Relaxed structures: YbPdTl

In YbPdTl, one Yb atom in 9 was replaced by Zr or Hf. All runs used one cell of 27 atoms, in which the atoms and the lattice relaxed.

YbPdTl (P31m), relaxed in PBEsol (our DFT code):
{"group": "P31m", "cell": {"a": 7.688, "c": 3.818}, "sites": [["Pd", "1a", 0, 0, 0.9997], ["Pd", "2b", "1/3", "2/3", 0.4997], ["Tl", "3c", 0, 0.2676, 0.5], ["Yb", "3c", 0, 0.5995, 0.0003]]}

YbPdTl (P31m), relaxed in SOGGA (VASP):
{"group": "P31m", "cell": {"a": 7.612, "c": 3.79}, "sites": [["Pd", "1a", 0, 0, 0.9994], ["Pd", "2b", "1/3", "2/3", 0.4998], ["Tl", "3c", 0, 0.2692, 0.4999], ["Yb", "3c", 0, 0.6017, 0.0005]]}

Zr substituting for Yb in YbPdTl (P31m), 1 in 9, relaxed in r2SCAN (our DFT code):
27
Lattice="7.7468 -0.0374 3.7885 -3.9086 6.7699 3.7946 -3.841 -6.7276 3.7885" pbc="T T T"
Tl -1.052 1.823 1.802
Tl -1.027 -1.822 1.92
Tl 2.091 -0.021 1.92
Yb -2.332 4.038 3.743
Yb -2.226 -4.087 3.81
Yb 4.652 -0.116 3.81
Pd -0.027 0.047 3.78
Yb -3.073 0.085 3.771
Yb 1.463 2.704 3.771
Pd -3.877 6.715 3.79
Yb 1.57 -2.718 3.853
Pd -3.924 -2.231 5.479
Pd 3.894 2.283 5.479
Tl -5.659 0.009 5.648
Tl 2.822 4.906 5.648
Tl 2.862 -4.958 5.746
Tl -1.04 -1.791 5.705
Tl 2.071 0.005 5.705
Tl -1.061 1.838 5.718
Pd -3.889 2.276 5.68
Pd -0.027 4.506 5.68
Pd 0.063 -4.443 5.89
Pd 3.816 -2.276 5.89
Zr 1.56 -2.702 7.572
Yb -3.114 0.032 7.584
Pd -0.006 0.011 7.596
Yb 1.53 2.713 7.584

Zr substituting for Yb in YbPdTl (P31m), 1 in 9, relaxed in PBEsol (our DFT code):
27
Lattice="7.6948 -0.0309 3.7332 -3.8778 6.7165 3.741 -3.8207 -6.6794 3.7332" pbc="T T T"
Tl -1.048 1.815 1.766
Tl -1.024 -1.813 1.9
Tl 2.082 -0.019 1.9
Yb -3.054 0.101 3.711
Pd -0.029 0.05 3.721
Yb 1.44 2.696 3.711
Yb -2.313 4.005 3.689
Pd -3.843 6.657 3.741
Yb -2.205 -4.069 3.758
Yb 1.559 -2.7 3.8
Yb 4.626 -0.125 3.758
Pd -3.895 -2.214 5.383
Pd 3.865 2.267 5.383
Tl -1.04 -1.778 5.612
Tl -5.618 0.007 5.57
Tl 2.06 0.012 5.612
Tl -1.052 1.822 5.64
Pd -3.858 2.257 5.603
Pd -0.026 4.47 5.603
Tl 2.803 4.869 5.57
Tl 2.839 -4.918 5.666
Pd 0.057 -4.412 5.817
Pd 3.793 -2.255 5.817
Zr 1.537 -2.663 7.46
Yb -3.093 0.028 7.477
Pd -0.003 0.005 7.484
Yb 1.522 2.693 7.477

Zr substituting for Yb in YbPdTl (P31m), 1 in 9, relaxed in SOGGA (VASP):
27
Lattice="7.6324 -0.0387 3.6883 -3.8545 6.6761 3.6984 -3.7827 -6.6292 3.6883" pbc="T T T"
Tl -1.046 1.812 1.76
Tl -1.013 -1.809 1.879
Tl 2.073 -0.027 1.879
Yb -2.313 4.006 3.637
Yb -2.202 -4.049 3.711
Yb 4.608 -0.117 3.711
Yb -3.005 0.088 3.675
Pd -0.036 0.061 3.691
Yb 1.427 2.646 3.675
Pd -3.822 6.62 3.691
Yb 1.543 -2.672 3.759
Pd -3.846 -2.19 5.325
Pd 3.82 2.236 5.325
Tl -5.558 0.014 5.494
Pd -3.844 2.243 5.531
Pd -0.02 4.451 5.531
Tl 2.767 4.82 5.494
Tl 2.811 -4.87 5.588
Tl -1.032 -1.786 5.556
Tl 2.062 0.001 5.556
Tl -1.066 1.847 5.566
Pd 0.047 -4.399 5.748
Pd 3.786 -2.241 5.748
Zr 1.533 -2.655 7.374
Yb -3.051 0.037 7.385
Pd -0.024 0.042 7.391
Yb 1.494 2.661 7.385

Hf substituting for Yb in YbPdTl (P31m), 1 in 9, relaxed in r2SCAN (our DFT code) (doubtful):
27
Lattice="7.7444 -0.0409 3.783 -3.9133 6.7781 3.7953 -3.8368 -6.7273 3.783" pbc="T T T"
Tl -1.051 1.821 1.785
Tl -1.037 -1.83 1.931
Tl 2.103 -0.017 1.931
Yb -2.33 4.036 3.736
Yb -2.213 -4.104 3.807
Yb 4.661 -0.136 3.807
Pd -0.027 0.046 3.774
Yb -3.081 0.107 3.762
Yb 1.448 2.722 3.762
Pd -3.873 6.708 3.804
Yb 1.573 -2.724 3.864
Pd -3.969 -2.235 5.406
Pd 3.92 2.319 5.406
Tl 2.876 -4.982 5.735
Tl -1.077 -1.788 5.67
Tl -5.653 0.027 5.663
Tl 2.087 0.039 5.67
Tl -1.056 1.828 5.73
Pd -3.878 2.285 5.684
Pd -0.039 4.501 5.684
Tl 2.803 4.909 5.663
Pd 0.094 -4.409 5.937
Pd 3.771 -2.286 5.937
Hf 1.524 -2.639 7.557
Yb -3.112 0.03 7.584
Pd 0.027 -0.047 7.574
Yb 1.53 2.71 7.584

Hf substituting for Yb in YbPdTl (P31m), 1 in 9, relaxed in PBEsol (our DFT code):
27
Lattice="7.6929 -0.0333 3.7291 -3.8814 6.7227 3.7422 -3.8176 -6.6789 3.7291" pbc="T T T"
Tl -1.047 1.813 1.753
Tl -1.032 -1.82 1.91
Tl 2.092 -0.017 1.91
Yb -3.062 0.12 3.704
Pd -0.03 0.052 3.717
Yb 1.427 2.711 3.704
Yb -2.311 4.003 3.684
Yb -2.195 -4.083 3.757
Yb 1.561 -2.704 3.81
Yb 4.634 -0.14 3.757
Pd -3.84 6.651 3.755
Pd -3.93 -2.217 5.325
Pd 3.885 2.296 5.325
Tl -1.071 -1.775 5.583
Tl -5.614 0.022 5.583
Tl 2.072 0.04 5.583
Pd -3.85 2.263 5.608
Pd -0.035 4.466 5.608
Tl 2.788 4.873 5.583
Tl 2.851 -4.938 5.657
Tl -1.048 1.815 5.65
Pd 0.081 -4.386 5.855
Pd 3.758 -2.263 5.855
Hf 1.511 -2.617 7.447
Yb -3.093 0.027 7.478
Pd 0.022 -0.038 7.467
Yb 1.523 2.692 7.478

Hf substituting for Yb in YbPdTl (P31m), 1 in 9, relaxed in SOGGA (VASP):
27
Lattice="7.6315 -0.0404 3.6829 -3.857 6.6806 3.6963 -3.7808 -6.6293 3.6829" pbc="T T T"
Tl -1.047 1.814 1.742
Tl -1.024 -1.819 1.889
Tl 2.087 -0.023 1.889
Yb -2.31 4.001 3.631
Yb -2.193 -4.066 3.709
Yb 4.618 -0.134 3.709
Yb -3.013 0.108 3.665
Pd -0.038 0.065 3.68
Yb 1.413 2.664 3.665
Pd -3.817 6.612 3.705
Yb 1.544 -2.675 3.766
Pd -3.883 -2.194 5.26
Pd 3.841 2.266 5.26
Tl -1.062 -1.783 5.521
Tl -5.554 0.026 5.506
Tl 2.075 0.028 5.521
Pd -3.834 2.246 5.535
Pd -0.028 4.444 5.535
Tl 2.755 4.823 5.506
Tl 2.823 -4.89 5.577
Tl -1.06 1.836 5.576
Pd 0.073 -4.37 5.784
Pd 3.748 -2.249 5.784
Hf 1.507 -2.611 7.356
Yb -3.05 0.033 7.382
Pd 0.002 -0.003 7.372
Yb 1.497 2.658 7.382
